Crystal record: In3Al2AsSb4 (I-4m2)

The starting structure is that of InSb (F-43m), with 2/5 of the In replaced by Al and 1/5 of the Sb replaced by As in one ordered arrangement.

How was it computed?
HSE06: hybrid DFT (our DFT code), gave the structure
r2SCAN: meta-GGA DFT (our DFT code), relaxed for itself
PET-MAD-S 1.6: machine-learned potential, relaxed for itself

Computing times, on virtual CPUs of a shared AMD EPYC server
Method | k-points | One run
HSE06 (our DFT code) | 5×5×5 | 80 s on 6 CPUs
HSE06 (VASP) | 4×4×4 | not given
r2SCAN (our DFT code) | 5×5×5 | 1.7 min on 1 CPU
SCAN+rVV10 (VASP) | 5×5×5 | not given
r2SCAN+D3(BJ)-ATM (our DFT code) | 5×5×5 | 56 s on 1 CPU
PET-MAD-S 1.6 | n/a | under 1 s on 1 CPU
One run is the wall time to compute the 10-atom cell from scratch, at fixed geometry with those k-points, plus any analysis of its bands, orbitals and charges, which differs between methods. Semilocal runs correct the energies, forces and stresses of HSE06 (VASP) for a coarse k-mesh, and a single run's time leaves them out.

Spin-orbit coupling is left out of the properties listed below, though the crystal holds Sb.

Where are the atoms?
The crystal is tetragonal (I-4m2). Its primitive cell in POSCAR format:
In3Al2AsSb4
1.0
0 -4.4584 0
-4.4584 0 0
2.2292 -2.2292 -15.6849
Al As In Sb
2 1 3 4
Direct
0.2092 0.7908 0.5816
0.7908 0.2092 0.4184
0.25 0.25 0.5
0.6079 0.3921 0.7842
0.3921 0.6079 0.2158
0 0 0
0.8379 0.6621 0.3242
0.446 0.054 0.1079
0.054 0.446 0.8921
0.6621 0.8379 0.6758

What is known of its stability?
At 0 K, PBEsol in our DFT code finds no imaginary vibration at the zone centre.

What does the calculation predict?
Band gap (eV): HSE06 gives 0.71, r2SCAN gives 0.45
Formation energy (eV/atom): HSE06 gives −0.264, r2SCAN gives −0.270, PET-MAD-S 1.6 gives −0.273
Volume per atom (Å³): HSE06 gives 31.18, r2SCAN gives 31.27, PET-MAD-S 1.6 gives 31.15
Bulk modulus (GPa): PET-MAD-S 1.6 gives 49

In HSE06 the gap is direct; the valence edge is mainly Sb p; the conduction edge is mainly Sb s and In s. All-electron LDA (VWN) in the program FLEUR disagrees on the band gap, giving 0.00 eV. PBEsol in our DFT code disagrees on the band gap, giving 0.03 eV.